Crystal record: K2CaZnF6 (P4/mmm)

The starting structure is that of KZnF3 (Pm-3m), with half of the Zn replaced by Ca in one ordered arrangement.

Method
VASP relaxed the cell in PBEsol, with PBE PAW potentials (F, K_sv, Ca_sv, Zn), a 520 eV cutoff, Gaussian smearing of 0.02 eV. That geometry also served for the hybrid HSE06@PBE (GPAW). A copy was also relaxed with the machine-learned potential PET-MAD-S 1.6.

Computing times, on virtual CPUs of a shared server
Method | k-points | One run
PBEsol (VASP) | 6×6×3 | not given
HSE06@PBE (GPAW) | 3×3×2 | 1.7 min on 2 CPUs
PET-MAD-S 1.6 | n/a | under 1 s on 1 CPU
One run is the wall time to compute the 10-atom cell from scratch, at fixed geometry with those k-points, plus any analysis of its bands, orbitals and charges, which differs between methods.

A machine-learned potential finds that this structure, once disturbed, distorts and gains at least 15 meV per atom. The HSE06@PBE k-mesh misses a band edge, which was reached by a step of 0.20 eV along the PBEsol bands.

Structure
The crystal is tetragonal (P4/mmm). Its primitive cell in POSCAR format:
K2CaZnF6
1.0
4.2854 0 0
0 4.2854 0
0 0 8.3556
F K Ca Zn
6 2 1 1
Direct
0.5 0.5 0.732
0 0.5 0
0.5 0 0
0.5 0.5 0.268
0 0.5 0.5
0.5 0 0.5
0 0 0.729
0 0 0.271
0.5 0.5 0
0.5 0.5 0.5

Ca has 6 F at 2.14 to 2.24 Å; Zn has 6 F at 1.94 to 2.14 Å.

Properties
Band gap (eV): PBEsol gives 4.58, HSE06@PBE gives 7.16
Formation energy (eV/atom): PBEsol gives −2.991, PET-MAD-S 1.6 gives −3.270
Volume per atom (Å³): PBEsol gives 15.34, PET-MAD-S 1.6 gives 15.26
Bulk modulus (GPa): PET-MAD-S 1.6 gives 62
Harmonic-mean electron mass (m_e): PBEsol gives 0.572

In PBEsol the gap is indirect; the valence edge is mainly F p and Zn d.

Stability
At 0 K, PET-MAD-S 1.6 finds it unstable, with imaginary vibration at the zone centre (down to 52i cm⁻¹).